Relaxed structures: RuCo2PdSi8

In RuCo2PdSi8 at 12 GPa, every Pd atom was replaced by Ir or Pt. Each began in the structure of RuCo2PdSi8, and the atoms and the lattice relaxed at 12 GPa within its symmetry.

RuCo2IrSi8 (Pmmm), at 12 GPa, relaxed in PBEsol:
{"group": "Pmmm", "cell": {"a": 3.674, "b": 5.717, "c": 7.384}, "sites": [["Co", "2t", 0.5, 0.5, 0.2491], ["Ir", "1a", 0, 0, 0], ["Ru", "1c", 0, 0, 0.5], ["Si", "2o", 0.5, 0.2754, 0], ["Si", "2p", 0.5, 0.2726, 0.5], ["Si", "4u", 0, 0.2722, 0.2526]]}

RuCo2PtSi8 (Pmmm), at 12 GPa, relaxed in PBEsol:
{"group": "Pmmm", "cell": {"a": 3.701, "b": 5.715, "c": 7.393}, "sites": [["Co", "2t", 0.5, 0.5, 0.2483], ["Pt", "1a", 0, 0, 0], ["Ru", "1c", 0, 0, 0.5], ["Si", "2o", 0.5, 0.2767, 0], ["Si", "2p", 0.5, 0.2694, 0.5], ["Si", "4u", 0, 0.2743, 0.2561]]}
